Crystal record: PtAs2O6 (P-31m)

This crystal was built from NiAs2O6 (P-31m) by replacing Ni by Pt.

How was it computed?
VASP relaxed the cell in PBEsol, with PBE PAW potentials (O, As, Pt), a 520 eV cutoff, Gaussian smearing of 0.1 eV. A copy was also relaxed with the machine-learned potential PET-OMat-S.

Computing times, on virtual CPUs of a shared server
Method | k-points | One run
PBEsol (VASP) | 7×7×7 | 68 s on 1 CPU
HSE06 (VASP) | 4×4×4 | 4.2 min on 8 CPUs
PET-OMat-S | n/a | under 1 s on 1 CPU
One run is the wall time to compute the 9-atom cell from scratch, at fixed geometry with those k-points, plus any analysis of its bands, orbitals and charges, which differs between methods.

A machine-learned potential finds that this structure, once disturbed, distorts and gains at least 49 meV per atom. The density of states is a broadened average over interpolated bands, and can be 20% or more from the value at the Fermi level itself. PBEsol: This metal's shear constants change too much with the k-mesh or smearing to give.

Where are the atoms?
The crystal is trigonal (P-31m). Its primitive cell in extended XYZ format, in Å:
9
Lattice="4.9422 0 0 -2.4711 4.2801 0 0 0 4.5286" pbc="T T T"
O 0.891 1.544 3.287
O 3.16 0 3.287
O -1.58 2.736 3.287
O 1.783 0 1.242
O -0.891 1.544 1.242
O 1.58 2.736 1.242
Pt 0 0 0
As 0 2.853 2.264
As 2.471 1.427 2.264

What is known of its stability?
At 0 K, PBEsol finds it unstable against strain.

What does the calculation predict?
Property | Method and value
Formation energy (eV/atom) | PBEsol gives −0.901
Volume per atom (Å³) | PBEsol gives 10.64, PET-OMat-S gives 11.24
Density of states at E_F (states/eV per atom) | PBEsol gives 0.36
Highest phonon at Γ (cm⁻¹) | PBEsol gives 569, PET-OMat-S gives 608

It has no band gap in PBEsol.